Relaxed structures: Be3Zn2SeTe4

A uniaxial stress strained Be3Zn2SeTe4 along [11-20]. Positive strain is tensile. Indices refer to the conventional cell of the ordered crystal (R3m). The atoms and the rest of the lattice relaxed, so that the only stress is the imposed one.

Be3Zn2SeTe4 (R3m), relaxed in PBEsol (our DFT code):
{"group": "R3m", "cell": {"a": 4.035, "c": 49.416}, "sites": [["Be", "3a", 0, 0, 0.2018], ["Be", "3a", 0, 0, 0.3966], ["Be", "3a", 0, 0, 0.6001], ["Se", "3a", 0, 0, 0.3518], ["Te", "3a", 0, 0, 0.153], ["Te", "3a", 0, 0, 0.551], ["Te", "3a", 0, 0, 0.7458], ["Te", "3a", 0, 0, 0.9492], ["Zn", "3a", 0, 0, 0.0022], ["Zn", "3a", 0, 0, 0.7984]]}

Be3Zn2SeTe4 (R3m), relaxed in SG4 (VASP):
{"group": "R3m", "cell": {"a": 4.028, "c": 49.381}, "sites": [["Be", "3a", 0, 0, 0.3999], ["Be", "3a", 0, 0, 0.6034], ["Be", "3a", 0, 0, 0.798], ["Se", "3a", 0, 0, 0.6482], ["Te", "3a", 0, 0, 0.0509], ["Te", "3a", 0, 0, 0.2542], ["Te", "3a", 0, 0, 0.449], ["Te", "3a", 0, 0, 0.8469], ["Zn", "3a", 0, 0, 0.2016], ["Zn", "3a", 0, 0, 0.9978]]}

Be3Zn2SeTe4 (R3m), -0.75% uniaxial strain along [11-20], relaxed in PBEsol (our DFT code):
{"group": "Cm", "cell": {"a": 7.004, "b": 4.004, "c": 16.665, "beta": 98.22}, "sites": [["Be", "2a", 0.1005, 0.5, 0.8003], ["Be", "2a", 0.2021, 0, 0.6055], ["Be", "2a", 0.3967, 0, 0.1897], ["Se", "2a", 0.3514, 0, 0.0555], ["Te", "2a", 0.0507, 0.5, 0.653], ["Te", "2a", 0.1526, 0, 0.4591], ["Te", "2a", 0.2454, 0.5, 0.2376], ["Te", "2a", 0.4491, 0.5, 0.8477], ["Zn", "2a", 0.0026, 0, 0.0066], ["Zn", "2a", 0.299, 0.5, 0.3951]]}

Be3Zn2SeTe4 (R3m), -0.75% uniaxial strain along [11-20], relaxed in SG4 (VASP):
{"group": "Cm", "cell": {"a": 6.993, "b": 3.998, "c": 16.653, "beta": 98.22}, "sites": [["Be", "2a", 0.1005, 0.5, 0.8002], ["Be", "2a", 0.2023, 0, 0.6058], ["Be", "2a", 0.3966, 0, 0.1896], ["Se", "2a", 0.3514, 0, 0.0556], ["Te", "2a", 0.0508, 0.5, 0.6532], ["Te", "2a", 0.1528, 0, 0.4596], ["Te", "2a", 0.2452, 0.5, 0.2374], ["Te", "2a", 0.4489, 0.5, 0.8474], ["Zn", "2a", 0.0026, 0, 0.0064], ["Zn", "2a", 0.299, 0.5, 0.3949]]}

Be3Zn2SeTe4 (R3m), -0.75% uniaxial strain along [11-20], relaxed in r2SCAN (our DFT code):
{"group": "Cm", "cell": {"a": 7.063, "b": 4.039, "c": 16.799, "beta": 98.22}, "sites": [["Be", "2a", 0.1004, 0.5, 0.8003], ["Be", "2a", 0.2019, 0, 0.6051], ["Be", "2a", 0.3965, 0, 0.1894], ["Se", "2a", 0.3514, 0, 0.0555], ["Te", "2a", 0.0507, 0.5, 0.6531], ["Te", "2a", 0.1525, 0, 0.4586], ["Te", "2a", 0.2455, 0.5, 0.2378], ["Te", "2a", 0.4492, 0.5, 0.8481], ["Zn", "2a", 0.0027, 0, 0.0068], ["Zn", "2a", 0.2991, 0.5, 0.3953]]}

Be3Zn2SeTe4 (R3m), -1.5% uniaxial strain along [11-20], relaxed in PBEsol (our DFT code):
{"group": "Cm", "cell": {"a": 7.021, "b": 3.974, "c": 16.693, "beta": 98.4}, "sites": [["Be", "2a", 0.1009, 0.5, 0.8002], ["Be", "2a", 0.2024, 0, 0.6054], ["Be", "2a", 0.3967, 0, 0.1896], ["Se", "2a", 0.3509, 0, 0.0557], ["Te", "2a", 0.0505, 0.5, 0.6532], ["Te", "2a", 0.1522, 0, 0.4592], ["Te", "2a", 0.2449, 0.5, 0.2377], ["Te", "2a", 0.4489, 0.5, 0.8477], ["Zn", "2a", 0.0029, 0, 0.0064], ["Zn", "2a", 0.2996, 0.5, 0.3949]]}

Be3Zn2SeTe4 (R3m), -1.5% uniaxial strain along [11-20], relaxed in SG4 (VASP):
{"group": "Cm", "cell": {"a": 7.01, "b": 3.968, "c": 16.683, "beta": 98.4}, "sites": [["Be", "2a", 0.1009, 0.5, 0.8001], ["Be", "2a", 0.2026, 0, 0.6058], ["Be", "2a", 0.3967, 0, 0.1895], ["Se", "2a", 0.3508, 0, 0.0557], ["Te", "2a", 0.0505, 0.5, 0.6533], ["Te", "2a", 0.1524, 0, 0.4598], ["Te", "2a", 0.2447, 0.5, 0.2374], ["Te", "2a", 0.4488, 0.5, 0.8475], ["Zn", "2a", 0.0029, 0, 0.0062], ["Zn", "2a", 0.2996, 0.5, 0.3947]]}

Be3Zn2SeTe4 (R3m), -1.5% uniaxial strain along [11-20], relaxed in r2SCAN (our DFT code):
{"group": "Cm", "cell": {"a": 7.079, "b": 4.008, "c": 16.826, "beta": 98.39}, "sites": [["Be", "2a", 0.1007, 0.5, 0.8003], ["Be", "2a", 0.2021, 0, 0.6051], ["Be", "2a", 0.3965, 0, 0.1893], ["Se", "2a", 0.3511, 0, 0.0556], ["Te", "2a", 0.0505, 0.5, 0.6532], ["Te", "2a", 0.1521, 0, 0.4587], ["Te", "2a", 0.2451, 0.5, 0.2379], ["Te", "2a", 0.4491, 0.5, 0.8482], ["Zn", "2a", 0.0031, 0, 0.0067], ["Zn", "2a", 0.2997, 0.5, 0.3951]]}

Be3Zn2SeTe4 (R3m), -2.25% uniaxial strain along [11-20], relaxed in PBEsol (our DFT code):
{"group": "Cm", "cell": {"a": 7.037, "b": 3.944, "c": 16.722, "beta": 98.56}, "sites": [["Be", "2a", 0.1012, 0.5, 0.8001], ["Be", "2a", 0.2027, 0, 0.6054], ["Be", "2a", 0.3968, 0, 0.1895], ["Se", "2a", 0.3505, 0, 0.0558], ["Te", "2a", 0.0502, 0.5, 0.6533], ["Te", "2a", 0.1519, 0, 0.4594], ["Te", "2a", 0.2445, 0.5, 0.2377], ["Te", "2a", 0.4487, 0.5, 0.8478], ["Zn", "2a", 0.0033, 0, 0.0062], ["Zn", "2a", 0.3002, 0.5, 0.3947]]}

Be3Zn2SeTe4 (R3m), -2.25% uniaxial strain along [11-20], relaxed in SG4 (VASP):
{"group": "Cm", "cell": {"a": 7.026, "b": 3.937, "c": 16.712, "beta": 98.57}, "sites": [["Be", "2a", 0.1013, 0.5, 0.8], ["Be", "2a", 0.203, 0, 0.6057], ["Be", "2a", 0.3967, 0, 0.1894], ["Se", "2a", 0.3504, 0, 0.0558], ["Te", "2a", 0.0503, 0.5, 0.6534], ["Te", "2a", 0.1521, 0, 0.4599], ["Te", "2a", 0.2442, 0.5, 0.2375], ["Te", "2a", 0.4486, 0.5, 0.8475], ["Zn", "2a", 0.0032, 0, 0.0061], ["Zn", "2a", 0.3003, 0.5, 0.3945]]}

Be3Zn2SeTe4 (R3m), -2.25% uniaxial strain along [11-20], relaxed in r2SCAN (our DFT code):
{"group": "Cm", "cell": {"a": 7.095, "b": 3.978, "c": 16.853, "beta": 98.55}, "sites": [["Be", "2a", 0.101, 0.5, 0.8002], ["Be", "2a", 0.2023, 0, 0.605], ["Be", "2a", 0.3965, 0, 0.1893], ["Se", "2a", 0.3507, 0, 0.0557], ["Te", "2a", 0.0502, 0.5, 0.6533], ["Te", "2a", 0.1518, 0, 0.4589], ["Te", "2a", 0.2447, 0.5, 0.238], ["Te", "2a", 0.449, 0.5, 0.8483], ["Zn", "2a", 0.0034, 0, 0.0065], ["Zn", "2a", 0.3003, 0.5, 0.3949]]}

Be3Zn2SeTe4 (R3m), -2.25% uniaxial strain along [11-20], other dimensions held, relaxed in PBEsol (our DFT code):
{"group": "Cm", "cell": {"a": 6.988, "b": 3.944, "c": 16.636, "beta": 98.05}, "sites": [["Be", "2a", 0.1007, 0.5, 0.8002], ["Be", "2a", 0.203, 0, 0.6055], ["Be", "2a", 0.3964, 0, 0.1896], ["Se", "2a", 0.3509, 0, 0.0557], ["Te", "2a", 0.0504, 0.5, 0.6533], ["Te", "2a", 0.1523, 0, 0.4595], ["Te", "2a", 0.244, 0.5, 0.2377], ["Te", "2a", 0.4481, 0.5, 0.8478], ["Zn", "2a", 0.0037, 0, 0.0062], ["Zn", "2a", 0.3006, 0.5, 0.3946]]}

Be3Zn2SeTe4 (R3m), -2.25% uniaxial strain along [11-20], other dimensions held, relaxed in SG4 (VASP):
{"group": "Cm", "cell": {"a": 6.977, "b": 3.937, "c": 16.624, "beta": 98.04}, "sites": [["Be", "2a", 0.1007, 0.5, 0.8], ["Be", "2a", 0.2033, 0, 0.6058], ["Be", "2a", 0.3962, 0, 0.1895], ["Se", "2a", 0.3507, 0, 0.0558], ["Te", "2a", 0.0505, 0.5, 0.6534], ["Te", "2a", 0.1526, 0, 0.4601], ["Te", "2a", 0.2436, 0.5, 0.2375], ["Te", "2a", 0.4479, 0.5, 0.8475], ["Zn", "2a", 0.0036, 0, 0.006], ["Zn", "2a", 0.3008, 0.5, 0.3944]]}

Be3Zn2SeTe4 (R3m), -2.25% uniaxial strain along [11-20], other dimensions held, relaxed in r2SCAN (our DFT code):
{"group": "Cm", "cell": {"a": 7.048, "b": 3.978, "c": 16.772, "beta": 98.05}, "sites": [["Be", "2a", 0.1005, 0.5, 0.8002], ["Be", "2a", 0.2026, 0, 0.6051], ["Be", "2a", 0.3962, 0, 0.1893], ["Se", "2a", 0.351, 0, 0.0557], ["Te", "2a", 0.0504, 0.5, 0.6533], ["Te", "2a", 0.1522, 0, 0.459], ["Te", "2a", 0.2442, 0.5, 0.2379], ["Te", "2a", 0.4483, 0.5, 0.8482], ["Zn", "2a", 0.0038, 0, 0.0065], ["Zn", "2a", 0.3007, 0.5, 0.3948]]}
